Relaxed structures: TiNbC2

Shear strain was applied to TiNbC2 between [1-100] and [11-20]. The strain is the decrease of the right angle between them, in hundredths of a radian. Indices refer to the conventional cell of the ordered crystal (R-3m). On the cubic axes of the simpler crystal in which Ti and Nb aren't told apart, [11-20] is of the type <110> and [1-100] is of the type <211>. Only the atoms relaxed in the strained cells.

TiNbC2 (R-3m), +1.8% shear strain between [1-100] and [11-20], relaxed in r2SCAN (VASP):
{"group": "P-1", "cell": {"a": 3.096, "b": 3.121, "c": 5.391, "alpha": 73.35, "beta": 73.4, "gamma": 60.78}, "sites": [["C", "2i", 0.2482, 0.249, 0.2553], ["Nb", "1a", 0, 0, 0], ["Ti", "1h", 0.5, 0.5, 0.5]]}

TiNbC2 (R-3m), +1.8% shear strain between [1-100] and [11-20], relaxed in PBE (VASP):
{"group": "P-1", "cell": {"a": 3.098, "b": 3.122, "c": 5.392, "alpha": 73.35, "beta": 73.4, "gamma": 60.78}, "sites": [["C", "2i", 0.2482, 0.2489, 0.2554], ["Nb", "1a", 0, 0, 0], ["Ti", "1h", 0.5, 0.5, 0.5]]}

TiNbC2 (R-3m), +1.8% shear strain between [1-100] and [11-20], relaxed in PBEsol (SIESTA):
{"group": "P-1", "cell": {"a": 3.076, "b": 3.1, "c": 5.356, "alpha": 73.36, "beta": 73.4, "gamma": 60.78}, "sites": [["C", "2i", 0.2478, 0.2487, 0.2563], ["Nb", "1a", 0, 0, 0], ["Ti", "1h", 0.5, 0.5, 0.5]]}

TiNbC2 (R-3m), +3.6% shear strain between [1-100] and [11-20], relaxed in r2SCAN (VASP):
{"group": "P-1", "cell": {"a": 3.072, "b": 3.121, "c": 5.386, "alpha": 73.52, "beta": 73.61, "gamma": 61.56}, "sites": [["C", "2i", 0.2482, 0.2498, 0.2553], ["Nb", "1a", 0, 0, 0], ["Ti", "1h", 0.5, 0.5, 0.5]]}

TiNbC2 (R-3m), +3.6% shear strain between [1-100] and [11-20], relaxed in PBE (VASP):
{"group": "P-1", "cell": {"a": 3.074, "b": 3.123, "c": 5.387, "alpha": 73.51, "beta": 73.61, "gamma": 61.56}, "sites": [["C", "2i", 0.2481, 0.2497, 0.2554], ["Nb", "1a", 0, 0, 0], ["Ti", "1h", 0.5, 0.5, 0.5]]}

TiNbC2 (R-3m), +3.6% shear strain between [1-100] and [11-20], relaxed in PBEsol (SIESTA):
{"group": "P-1", "cell": {"a": 3.052, "b": 3.101, "c": 5.351, "alpha": 73.52, "beta": 73.61, "gamma": 61.56}, "sites": [["C", "2i", 0.2478, 0.2495, 0.2563], ["Nb", "1a", 0, 0, 0], ["Ti", "1h", 0.5, 0.5, 0.5]]}

TiNbC2 (R-3m), +5.4% shear strain between [1-100] and [11-20], relaxed in r2SCAN (VASP):
{"group": "P-1", "cell": {"a": 3.048, "b": 3.122, "c": 5.381, "alpha": 73.68, "beta": 73.83, "gamma": 62.34}, "sites": [["C", "2i", 0.2481, 0.2505, 0.2553], ["Nb", "1a", 0, 0, 0], ["Ti", "1h", 0.5, 0.5, 0.5]]}

TiNbC2 (R-3m), +5.4% shear strain between [1-100] and [11-20], relaxed in PBE (VASP):
{"group": "P-1", "cell": {"a": 3.049, "b": 3.123, "c": 5.383, "alpha": 73.67, "beta": 73.82, "gamma": 62.34}, "sites": [["C", "2i", 0.2481, 0.2504, 0.2555], ["Nb", "1a", 0, 0, 0], ["Ti", "1h", 0.5, 0.5, 0.5]]}

TiNbC2 (R-3m), +5.4% shear strain between [1-100] and [11-20], relaxed in PBEsol (SIESTA):
{"group": "P-1", "cell": {"a": 3.028, "b": 3.101, "c": 5.347, "alpha": 73.68, "beta": 73.83, "gamma": 62.34}, "sites": [["C", "2i", 0.2478, 0.2501, 0.2564], ["Nb", "1a", 0, 0, 0], ["Ti", "1h", 0.5, 0.5, 0.5]]}
